Relaxed structures: Ge2Bi2Te5

Biaxial strain was applied to Ge2Bi2Te5 in the (0001) plane. Positive strain is tensile. Indices refer to the conventional cell of the ordered crystal (R3m). The atoms and the rest of the lattice relaxed, so that the only stress is the imposed one.

Ge2Bi2Te5 (R3m), -0.5% biaxial strain in the (0001) plane, relaxed in rev-vdW-DF2 (VASP):
{"group": "R3m", "cell": {"a": 4.266, "c": 54.156}, "sites": [["Bi", "3a", 0, 0, 0.3098], ["Bi", "3a", 0, 0, 0.8983], ["Ge", "3a", 0, 0, 0.0921], ["Ge", "3a", 0, 0, 0.4917], ["Te", "3a", 0, 0, 0.0097], ["Te", "3a", 0, 0, 0.1974], ["Te", "3a", 0, 0, 0.3994], ["Te", "3a", 0, 0, 0.603], ["Te", "3a", 0, 0, 0.7987]]}

Ge2Bi2Te5 (R3m), +0.5% biaxial strain in the (0001) plane, relaxed in rev-vdW-DF2 (VASP):
{"group": "R3m", "cell": {"a": 4.309, "c": 53.728}, "sites": [["Bi", "3a", 0, 0, 0.3098], ["Bi", "3a", 0, 0, 0.8983], ["Ge", "3a", 0, 0, 0.0921], ["Ge", "3a", 0, 0, 0.4917], ["Te", "3a", 0, 0, 0.0095], ["Te", "3a", 0, 0, 0.1975], ["Te", "3a", 0, 0, 0.3994], ["Te", "3a", 0, 0, 0.603], ["Te", "3a", 0, 0, 0.7988]]}

Ge2Bi2Te5 (R3m), +1% biaxial strain in the (0001) plane, other dimensions held, relaxed in rev-vdW-DF2 (VASP):
{"group": "R3m", "cell": {"a": 4.33, "c": 53.957}, "sites": [["Bi", "3a", 0, 0, 0.3094], ["Bi", "3a", 0, 0, 0.8983], ["Ge", "3a", 0, 0, 0.0922], ["Ge", "3a", 0, 0, 0.4918], ["Te", "3a", 0, 0, 0.0089], ["Te", "3a", 0, 0, 0.1978], ["Te", "3a", 0, 0, 0.3997], ["Te", "3a", 0, 0, 0.6028], ["Te", "3a", 0, 0, 0.7991]]}
